Relaxed structures: TaPtS3Se

In a sheet of TaPtS3Se, a fraction x of the Se atoms was replaced by Te. Every composition used one cell of 12 atoms with 2 of these sites, and the atoms and the in-plane lattice relaxed.

A sheet of TaPtS3Se, relaxed in PBE (CP2K):
12
Lattice="5.9617 3.468 0 -5.9617 3.468 0 0 0 16.2277" pbc="T T F"
S 0.907 1.734 6.525
S 0.907 5.202 6.525
Se -2.03 3.468 6.7
Se 3.932 3.468 6.7
Pt 2.787 1.734 8.162
Ta -5.658 3.468 8.157
Ta 0.304 3.468 8.157
Pt 2.787 5.202 8.162
S -1.004 1.734 9.377
S -1.004 5.202 9.377
S -3.944 3.468 9.743
S 2.017 3.468 9.743

A sheet of Ta2Pt2S6TeSe, relaxed in PBEsol (GPAW):
12
Lattice="5.9211 3.4198 0 -5.9211 3.4198 0 0 0 16.2746" pbc="T T F"
S 0.907 1.712 6.546
Te -1.976 3.42 6.471
S 0.907 5.128 6.546
Se 3.883 3.42 6.746
Pt 2.751 1.685 8.179
Ta -5.629 3.42 8.181
Ta 0.365 3.42 8.204
Pt 2.751 5.155 8.179
S -1.028 1.727 9.362
S -1.028 5.113 9.362
S -3.907 3.42 9.758
S 2.004 3.42 9.835

A sheet of Ta2Pt2S6TeSe, relaxed in PBE (CP2K):
12
Lattice="6.0103 3.4719 0 -6.0103 3.4719 0 0 0 16.2746" pbc="T T F"
Te -2.001 3.472 6.43
S 0.914 1.74 6.565
S 0.914 5.204 6.565
Se 3.938 3.472 6.738
Pt 2.795 1.716 8.179
Ta -5.717 3.472 8.189
Ta 0.364 3.472 8.218
Pt 2.795 5.228 8.179
S -1.027 1.753 9.365
S -1.027 5.191 9.365
S -3.973 3.472 9.748
S 2.023 3.472 9.83

A sheet of TaPtS3Te, relaxed in PBEsol (GPAW):
12
Lattice="5.9854 3.4276 0 -5.9854 3.4276 0 0 0 16.3088" pbc="T T F"
Te -2.017 3.428 6.526
Te 3.968 3.428 6.526
S 0.908 1.714 6.597
S 0.908 5.141 6.597
Pt 2.76 1.714 8.212
Ta -5.634 3.428 8.248
Ta 0.351 3.428 8.248
Pt 2.76 5.141 8.212
S -1.043 1.714 9.36
S -1.043 5.141 9.36
S -3.952 3.428 9.843
S 2.033 3.428 9.843

A sheet of TaPtS3Te, relaxed in PBE (CP2K):
12
Lattice="6.0752 3.4807 0 -6.0752 3.4807 0 0 0 16.3088" pbc="T T F"
Te -2.045 3.481 6.49
Te 4.03 3.481 6.49
S 0.92 1.74 6.618
S 0.92 5.221 6.618
Pt 2.8 1.74 8.215
Pt 2.8 5.221 8.215
Ta -5.722 3.481 8.26
Ta 0.353 3.481 8.26
S -1.042 1.74 9.365
S -1.042 5.221 9.365
S -4.023 3.481 9.839
S 2.052 3.481 9.839
